Relaxed structures: NiFe

Biaxial strain was applied to NiFe in the (001) plane. Positive strain is tensile. The atoms and the rest of the lattice relaxed, so that the only stress is the imposed one.

NiFe (P4/mmm), -2% biaxial strain in the (001) plane, spin-polarized, relaxed in PBEsol (VASP):
{"group": "P4/mmm", "cell": {"a": 2.423, "c": 3.594}, "sites": [["Fe", "1d", 0.5, 0.5, 0.5], ["Ni", "1a", 0, 0, 0]]}

NiFe (P4/mmm), -1% biaxial strain in the (001) plane, spin-polarized, relaxed in PBEsol (VASP):
{"group": "P4/mmm", "cell": {"a": 2.448, "c": 3.56}, "sites": [["Fe", "1d", 0.5, 0.5, 0.5], ["Ni", "1a", 0, 0, 0]]}

NiFe (P4/mmm), +1% biaxial strain in the (001) plane, spin-polarized, relaxed in PBEsol (VASP):
{"group": "P4/mmm", "cell": {"a": 2.498, "c": 3.489}, "sites": [["Fe", "1d", 0.5, 0.5, 0.5], ["Ni", "1a", 0, 0, 0]]}

NiFe (P4/mmm), +2% biaxial strain in the (001) plane, spin-polarized, relaxed in PBEsol (VASP):
{"group": "P4/mmm", "cell": {"a": 2.522, "c": 3.454}, "sites": [["Fe", "1d", 0.5, 0.5, 0.5], ["Ni", "1a", 0, 0, 0]]}

NiFe (P4/mmm), +2% biaxial strain in the (001) plane, other dimensions held, spin-polarized, relaxed in PBEsol (VASP):
{"group": "P4/mmm", "cell": {"a": 2.522, "c": 3.524}, "sites": [["Fe", "1d", 0.5, 0.5, 0.5], ["Ni", "1a", 0, 0, 0]]}
